Relaxed structures: LiBa3Ru2O9

One point defect at a time was put into LiBa3Ru2O9: O vacancy (next to 1 Ru); Ba vacancy (site 1 of 2); Ba vacancy (site 2 of 2). The perfect cell has 30 atoms. Its lattice was held, and the atoms relaxed.

LiBa3Ru2O9 (P-3m1), relaxed in r2SCAN:
{"group": "P-3m1", "cell": {"a": 5.675, "c": 6.987}, "sites": [["Ba", "1b", 0, 0, 0.5], ["Ba", "2d", "1/3", "2/3", 0.8437], ["Li", "1a", 0, 0, 0], ["O", "3f", 0, 0.5, 0.5], ["O", "6i", 0.1762, 0.3524, 0.1823], ["Ru", "2d", "1/3", "2/3", 0.3348]]}

LiBa3Ru2O9 (P-3m1), relaxed in PBEsol:
{"group": "P-3m1", "cell": {"a": 5.629, "c": 6.928}, "sites": [["Ba", "1b", 0, 0, 0.5], ["Ba", "2d", "1/3", "2/3", 0.8446], ["Li", "1a", 0, 0, 0], ["O", "3f", 0, 0.5, 0.5], ["O", "6i", 0.1753, 0.3506, 0.1811], ["Ru", "2d", "1/3", "2/3", 0.335]]}

LiBa3Ru2O9 (P-3m1), relaxed in r2SCAN+rVV10:
{"group": "P-3m1", "cell": {"a": 5.65, "c": 6.953}, "sites": [["Ba", "1b", 0, 0, 0.5], ["Ba", "2d", "1/3", "2/3", 0.8433], ["Li", "1a", 0, 0, 0], ["O", "3f", 0, 0.5, 0.5], ["O", "6i", 0.1755, 0.3511, 0.1812], ["Ru", "2d", "1/3", "2/3", 0.334]]}

A neutral O vacancy (next to 1 Ru) in LiBa3Ru2O9 (P-3m1), 30-atom cell, relaxed in r2SCAN:
29
Lattice="5.6748 0 0 -2.8374 4.9145 0 0 0 13.9736" pbc="T T T"
Ba -0.008 3.281 1.024
O 1.511 0.849 1.249
O 2.858 3.181 1.249
O 4.196 0.854 1.308
Ru 2.827 1.644 2.343
Ba 5.643 0.019 3.349
O 2.798 0.002 3.548
O 1.435 2.448 3.49
O 4.235 2.49 3.548
Ru 0.115 3.21 4.548
O -0.058 1.772 5.771
O 1.274 4.079 5.771
Ba 2.854 1.628 5.945
Li 5.531 0.083 7.251
O 1.525 0.827 8.18
Ba 0.05 3.247 8.18
O 2.884 3.181 8.18
O 4.189 0.858 8.264
Ru 2.839 1.637 9.324
O 1.408 2.463 10.436
O 2.827 0.009 10.474
O 4.243 2.461 10.474
Ba -2.827 4.908 10.503
Ru 0.004 3.274 11.612
O 0.01 1.724 12.687
O -1.329 4.043 12.698
O 1.35 4.044 12.687
Ba 2.846 1.633 12.872
Li -2.812 4.9 13.906

A neutral O vacancy (next to 1 Ru) in LiBa3Ru2O9 (P-3m1), 30-atom cell, relaxed in PBEsol:
29
Lattice="5.6286 0 0 -2.8143 4.8745 0 0 0 13.8553" pbc="T T T"
Ba -0.005 3.253 1.006
O 1.492 0.842 1.236
O 2.831 3.162 1.236
O 4.178 0.837 1.28
Ru 2.814 1.625 2.326
Ba 5.602 0.015 3.312
O 1.464 2.404 3.511
O -1.417 2.464 3.508
O -0.028 4.869 3.508
Ru 0.108 3.187 4.51
O -0.076 1.76 5.74
O 1.252 4.06 5.74
Ba 2.828 1.617 5.9
Li 5.481 0.085 7.153
O 1.508 0.816 8.099
Ba 0.047 3.223 8.102
O 2.861 3.16 8.099
O 4.16 0.848 8.194
Ru 2.812 1.626 9.245
O 1.389 2.448 10.342
O 2.797 0.013 10.387
O 4.201 2.446 10.387
Ba -2.807 4.871 10.413
Ru 0 3.25 11.51
O 0.01 1.702 12.584
O -1.325 4.015 12.603
O 1.346 4.015 12.584
Ba 2.822 1.621 12.77
Li -2.796 4.864 13.796

A neutral O vacancy (next to 1 Ru) in LiBa3Ru2O9 (P-3m1), 30-atom cell, relaxed in r2SCAN+rVV10:
29
Lattice="5.6498 0 0 -2.8249 4.8928 0 0 0 13.9069" pbc="T T T"
Ba -0.006 3.265 1.03
O 1.5 0.842 1.237
O 2.845 3.173 1.237
O 4.184 0.846 1.294
Ru 2.816 1.636 2.327
Ba 5.618 0.018 3.344
O 2.784 0.006 3.531
O 1.422 2.441 3.471
O 4.212 2.479 3.531
Ru 0.106 3.201 4.541
O -0.051 1.75 5.749
O 1.283 4.062 5.749
Ba 2.836 1.624 5.908
Li 5.505 0.084 7.187
O 1.514 0.819 8.134
Ba 0.048 3.234 8.14
O 2.873 3.173 8.134
O 4.175 0.852 8.217
Ru 2.827 1.63 9.274
O 2.816 0.009 10.425
O 4.225 2.45 10.425
O 1.402 2.452 10.388
Ba -2.814 4.887 10.449
Ru 0.004 3.26 11.564
O 0.01 1.71 12.635
O -1.328 4.029 12.645
O 1.349 4.029 12.635
Ba 2.834 1.626 12.809
Li -2.801 4.879 13.849

A neutral Ba vacancy (site 1 of 2) in LiBa3Ru2O9 (P-3m1), 30-atom cell, relaxed in r2SCAN:
{"group": "P-3m1", "cell": {"a": 5.675, "c": 13.974}, "sites": [["Ba", "1b", 0, 0, 0.5], ["Ba", "2d", "1/3", "2/3", 0.3248], ["Ba", "2d", "1/3", "2/3", 0.8368], ["Li", "2c", 0, 0, 0.2154], ["O", "3e", 0, 0.5, 0], ["O", "3f", 0, 0.5, 0.5], ["O", "6i", 0.1774, 0.3547, 0.6581], ["O", "6i", 0.1805, 0.361, 0.1578], ["Ru", "2d", "1/3", "2/3", 0.0795], ["Ru", "2d", "1/3", "2/3", 0.5841]]}

A neutral Ba vacancy (site 1 of 2) in LiBa3Ru2O9 (P-3m1), 30-atom cell, relaxed in PBEsol:
{"group": "P-3m1", "cell": {"a": 5.629, "c": 13.855}, "sites": [["Ba", "1b", 0, 0, 0.5], ["Ba", "2d", "1/3", "2/3", 0.3242], ["Ba", "2d", "1/3", "2/3", 0.8365], ["Li", "2c", 0, 0, 0.2256], ["O", "3e", 0, 0.5, 0], ["O", "3f", 0, 0.5, 0.5], ["O", "6i", 0.176, 0.352, 0.6591], ["O", "6i", 0.1796, 0.3593, 0.1591], ["Ru", "2d", "1/3", "2/3", 0.0802], ["Ru", "2d", "1/3", "2/3", 0.5838]]}

A neutral Ba vacancy (site 1 of 2) in LiBa3Ru2O9 (P-3m1), 30-atom cell, relaxed in r2SCAN+rVV10:
{"group": "P-3m1", "cell": {"a": 5.65, "c": 13.907}, "sites": [["Ba", "1b", 0, 0, 0.5], ["Ba", "2d", "1/3", "2/3", 0.3252], ["Ba", "2d", "1/3", "2/3", 0.8366], ["Li", "2c", 0, 0, 0.2223], ["O", "3e", 0, 0.5, 0], ["O", "3f", 0, 0.5, 0.5], ["O", "6i", 0.1764, 0.3529, 0.659], ["O", "6i", 0.1798, 0.3596, 0.1584], ["Ru", "2d", "1/3", "2/3", 0.0802], ["Ru", "2d", "1/3", "2/3", 0.5845]]}

A neutral Ba vacancy (site 2 of 2) in LiBa3Ru2O9 (P-3m1), 30-atom cell, relaxed in r2SCAN:
29
Lattice="5.6748 0 0 -2.8374 4.9145 0 0 0 13.9736" pbc="T T T"
Li 0 0 0.151
O 1.522 0.879 1.323
O 4.153 0.879 1.323
O 2.837 3.157 1.323
Ru 2.837 1.638 2.304
Ba 0 0 3.413
O 2.837 0.019 3.526
O 1.435 2.448 3.526
O 4.24 2.448 3.526
Ru 0 3.276 4.627
O 0 1.737 5.701
O -1.333 4.046 5.701
O 1.333 4.046 5.701
Ba 2.837 1.638 5.852
Li 0 0 6.915
Ba 0 3.276 8.073
O 1.5 0.866 8.257
O 4.175 0.866 8.257
O 2.837 3.182 8.257
Ru 2.837 1.638 9.308
Ba 0 0 10.462
O 2.837 0.002 10.473
O 1.421 2.456 10.473
O 4.254 2.456 10.473
Ru 0 3.276 11.683
O 0 1.722 12.64
O -1.346 4.053 12.64
O 1.346 4.053 12.64
Ba 2.837 1.638 12.984

A neutral Ba vacancy (site 2 of 2) in LiBa3Ru2O9 (P-3m1), 30-atom cell, relaxed in PBEsol:
29
Lattice="5.6286 0 0 -2.8143 4.8745 0 0 0 13.8553" pbc="T T T"
Li 0 0 0.13
O 1.499 0.866 1.303
O 4.129 0.866 1.303
O 2.814 3.143 1.303
Ru 2.814 1.625 2.29
Ba 0 0 3.382
O 2.814 0.02 3.5
O 1.424 2.427 3.5
O 4.204 2.427 3.5
Ru 0 3.25 4.59
O 0 1.713 5.664
O -1.331 4.018 5.664
O 1.331 4.018 5.664
Ba 2.814 1.625 5.808
Li 0 0 6.867
Ba 0 3.25 7.996
O 1.48 0.854 8.178
O 4.149 0.854 8.178
O 2.814 3.166 8.178
Ru 2.814 1.625 9.231
Ba 0 0 10.374
O 2.814 0 10.382
O 1.408 2.437 10.382
O 4.221 2.437 10.382
Ru 0 3.25 11.577
O 0 1.696 12.538
O -1.346 4.027 12.538
O 1.346 4.027 12.538
Ba 2.814 1.625 12.886

A neutral Ba vacancy (site 2 of 2) in LiBa3Ru2O9 (P-3m1), 30-atom cell, relaxed in r2SCAN+rVV10:
29
Lattice="5.6498 0 0 -2.8249 4.8928 0 0 0 13.9069" pbc="T T T"
Li 0 0 0.137
O 1.509 0.871 1.304
O 4.141 0.871 1.304
O 2.825 3.15 1.304
Ru 2.825 1.631 2.282
Ba 0 0 3.397
O 2.825 0.018 3.505
O 1.428 2.437 3.505
O 4.221 2.437 3.505
Ru 0 3.262 4.605
O 0 1.723 5.678
O -1.333 4.031 5.678
O 1.333 4.031 5.678
Ba 2.825 1.631 5.825
Li 0 0 6.889
Ba 0 3.262 8.036
O 1.488 0.859 8.213
O 4.162 0.859 8.213
O 2.825 3.175 8.213
Ru 2.825 1.631 9.262
Ba 0 0 10.414
O 2.825 0.002 10.429
O 1.414 2.446 10.429
O 4.236 2.446 10.429
Ru 0 3.262 11.64
O 0 1.708 12.595
O -1.346 4.039 12.595
O 1.346 4.039 12.595
Ba 2.825 1.631 12.912
